SnGeSi2O8 (Imm2)

The starting structure is that of GeO2 (P4_2/mnm), with 1/2 of the Ge replaced by Si and 1/4 of the Ge replaced by Sn in one ordered arrangement.

PBEsol: plane-wave DFT (GPAW), gave the structure
HSE06@PBE: hybrid DFT (GPAW), at the PBEsol geometry
SevenNet-l3i5: machine-learned potential, relaxed for itself

Computing times, on virtual CPUs of a shared server
Method | k-points | One run
PBEsol (GPAW) | 6×6×6 | 3.2 min on 4 CPUs
HSE06@PBE (GPAW) | 4×4×4 | 7.8 min on 4 CPUs
SevenNet-l3i5 | n/a | 1.3 s on 1 CPU
One run is the wall time to compute the 12-atom cell from scratch, at fixed geometry with those k-points, plus any analysis of its bands, orbitals and charges, which differs between methods.

A machine-learned potential finds that this structure, once disturbed, distorts and gains at least 6 meV per atom.

data_SnGeSi2O8
_symmetry_space_group_name_H-M 'Imm2'
_symmetry_Int_Tables_number 44
_cell_length_a 6.179
_cell_length_b 6.321
_cell_length_c 5.761
_cell_angle_alpha 90
_cell_angle_beta 90
_cell_angle_gamma 90
loop_
_atom_site_label
_atom_site_fract_x
_atom_site_fract_y
_atom_site_fract_z
O1 0 0.3163 0.9877
O2 0.1957 0 0.7225
O3 0 0.311 0.5114
O4 0.1993 0 0.2767
Si1 0.5 0 0.2546
Si2 0 0 0.5002
Ge1 0 0.5 0.248
Sn1 0 0 0.0006

Si has 6 O at 1.76 to 1.97 Å; Sn has 6 O at 2.00 to 2.01 Å; Ge has 6 O at 1.89 to 1.93 Å.

Property | Method and value
Band gap (eV) | PBEsol gives 2.54, HSE06@PBE gives 4.47
Formation energy (eV/atom) | PBEsol gives −2.153, SevenNet-l3i5 gives −2.012
Volume per atom (Å³) | PBEsol gives 9.37, SevenNet-l3i5 gives 9.54
Harmonic-mean electron mass (m_e) | PBEsol gives 0.303
Harmonic-mean hole mass (m_e) | PBEsol gives 1.32

In PBEsol the gap is direct; the valence edge is mainly O p; the conduction edge is mainly O s and Ge s.

At 0 K, SevenNet-l3i5 finds it unstable, with imaginary vibration at the zone centre (down to 132i cm⁻¹).